Crystal record: Mg3CdWO6 (R3m)

Mg3CdWO6 was modelled from Mg3CdSnO6 (R3m; itself made from Zn3In2O6 by substitution) by replacing Sn by W.

VASP relaxed the cell in r2SCAN, with PBE PAW potentials (O, Mg, Cd, W_sv), a 520 eV cutoff, Gaussian smearing of 0.1 eV. A copy was also relaxed with the machine-learned potential PET-OMat-S.

Computing times, on virtual CPUs of a shared Intel Xeon server
Method | k-points | One run
r2SCAN (VASP) | 10×10×10 | 5 min on 4 CPUs
MS-B86bl (VASP) | 10×10×10 | 11 min on 2 CPUs
PET-OMat-S | n/a | under 1 s on 1 CPU
One run is the wall time to compute the 11-atom cell from scratch, at fixed geometry with those k-points, plus any analysis of its bands, orbitals and charges, which differs between methods.

A machine-learned potential finds that this structure, once disturbed, distorts and gains at least 11 meV per atom. The density of states is a broadened average over interpolated bands, and can be 20% or more from the value at the Fermi level itself.

Formation energy (eV/atom): r2SCAN gives −2.004
Volume per atom (Å³): r2SCAN gives 12.65, PET-OMat-S gives 13.32
Bulk modulus (GPa): PET-OMat-S gives 111
Density of states within 0.4 eV of E_F (states/eV per atom): r2SCAN gives 0.41

It has no band gap in r2SCAN, and the states at the Fermi level are mainly O p and W d.

At 0 K, PET-OMat-S finds it unstable, with imaginary vibration in a supercell of 44 atoms (down to 90i cm⁻¹).

Trigonal, R3m (No. 160, hexagonal axes), with a = 3.345 Å, c = 43.075 Å
O 3a (0, 0, 0.0905), 3a (0, 0, 0.9119), 3a (0, 0, 0.8045), 3a (0, 0, 0.1853), 3a (0, 0, 0.6956), 3a (0, 0, 0.3063)
Mg 3a (0, 0, 0.7384), 3a (0, 0, 0.2622), 3a (0, 0, 0.8678)
Cd 3a (0, 0, 0.0002)
W 3a (0, 0, 0.1372)